Relaxed structures: HfCoGe2Si2

Biaxial strain was applied to HfCoGe2Si2 in the (11-20) plane. Positive strain is tensile. The atoms and the rest of the lattice relaxed, so that the only stress is the imposed one.

HfCoGe2Si2 (R3m), -1% biaxial strain in the (11-20) plane, relaxed in PBE (VASP):
{"group": "Cm", "cell": {"a": 6.428, "b": 3.783, "c": 8.288, "beta": 104.98}, "sites": [["Co", "2a", 0.0026, 0, 0.0073], ["Ge", "2a", 0.1256, 0.5, 0.8828], ["Ge", "2a", 0.4029, 0.5, 0.7031], ["Hf", "2a", 0.4968, 0, 0.4898], ["Si", "2a", 0.0934, 0, 0.2853], ["Si", "2a", 0.3787, 0, 0.1317]]}

HfCoGe2Si2 (R3m), -1% biaxial strain in the (11-20) plane, relaxed in AM05 (SIESTA):
{"group": "Cm", "cell": {"a": 6.357, "b": 3.742, "c": 8.206, "beta": 104.96}, "sites": [["Co", "2a", 0.0026, 0, 0.0071], ["Ge", "2a", 0.1262, 0.5, 0.8847], ["Ge", "2a", 0.403, 0.5, 0.703], ["Hf", "2a", 0.4968, 0, 0.4898], ["Si", "2a", 0.0933, 0, 0.2858], ["Si", "2a", 0.3781, 0, 0.1296]]}

HfCoGe2Si2 (R3m), -2% biaxial strain in the (11-20) plane, relaxed in PBE (VASP):
{"group": "Cm", "cell": {"a": 6.363, "b": 3.819, "c": 8.204, "beta": 104.98}, "sites": [["Co", "2a", 0.0026, 0, 0.0069], ["Ge", "2a", 0.1236, 0.5, 0.8829], ["Ge", "2a", 0.4049, 0.5, 0.7027], ["Hf", "2a", 0.4972, 0, 0.4903], ["Si", "2a", 0.0917, 0, 0.286], ["Si", "2a", 0.38, 0, 0.1312]]}

HfCoGe2Si2 (R3m), -2% biaxial strain in the (11-20) plane, relaxed in AM05 (SIESTA):
{"group": "Cm", "cell": {"a": 6.293, "b": 3.78, "c": 8.123, "beta": 104.96}, "sites": [["Co", "2a", 0.0027, 0, 0.0068], ["Ge", "2a", 0.1238, 0.5, 0.8844], ["Ge", "2a", 0.4051, 0.5, 0.7024], ["Hf", "2a", 0.4973, 0, 0.4904], ["Si", "2a", 0.0915, 0, 0.2867], ["Si", "2a", 0.3796, 0, 0.1294]]}

HfCoGe2Si2 (R3m), -3% biaxial strain in the (11-20) plane, relaxed in PBE (VASP):
{"group": "Cm", "cell": {"a": 6.298, "b": 3.856, "c": 8.121, "beta": 104.98}, "sites": [["Co", "2a", 0.0027, 0, 0.0065], ["Ge", "2a", 0.1216, 0.5, 0.883], ["Ge", "2a", 0.4071, 0.5, 0.7021], ["Hf", "2a", 0.4975, 0, 0.4908], ["Si", "2a", 0.0898, 0, 0.2868], ["Si", "2a", 0.3813, 0, 0.1308]]}

HfCoGe2Si2 (R3m), -3% biaxial strain in the (11-20) plane, relaxed in AM05 (SIESTA):
{"group": "Cm", "cell": {"a": 6.229, "b": 3.817, "c": 8.04, "beta": 104.96}, "sites": [["Co", "2a", 0.0027, 0, 0.0063], ["Ge", "2a", 0.1216, 0.5, 0.8844], ["Ge", "2a", 0.4077, 0.5, 0.7019], ["Hf", "2a", 0.4976, 0, 0.4908], ["Si", "2a", 0.0893, 0, 0.2875], ["Si", "2a", 0.381, 0, 0.1291]]}

HfCoGe2Si2 (R3m), -3% biaxial strain in the (11-20) plane, other dimensions held, relaxed in PBE (VASP):
{"group": "Cm", "cell": {"a": 6.298, "b": 3.749, "c": 8.121, "beta": 104.98}, "sites": [["Co", "2a", 0.0025, 0, 0.0068], ["Ge", "2a", 0.1239, 0.5, 0.8818], ["Ge", "2a", 0.4042, 0.5, 0.7024], ["Hf", "2a", 0.4973, 0, 0.4909], ["Si", "2a", 0.0925, 0, 0.2867], ["Si", "2a", 0.3796, 0, 0.1313]]}

HfCoGe2Si2 (R3m), -3% biaxial strain in the (11-20) plane, other dimensions held, relaxed in AM05 (SIESTA):
{"group": "Cm", "cell": {"a": 6.229, "b": 3.707, "c": 8.04, "beta": 104.96}, "sites": [["Co", "2a", 0.0025, 0, 0.0067], ["Ge", "2a", 0.1246, 0.5, 0.8832], ["Ge", "2a", 0.4041, 0.5, 0.7021], ["Hf", "2a", 0.4973, 0, 0.4909], ["Si", "2a", 0.0925, 0, 0.2874], ["Si", "2a", 0.3791, 0, 0.1296]]}
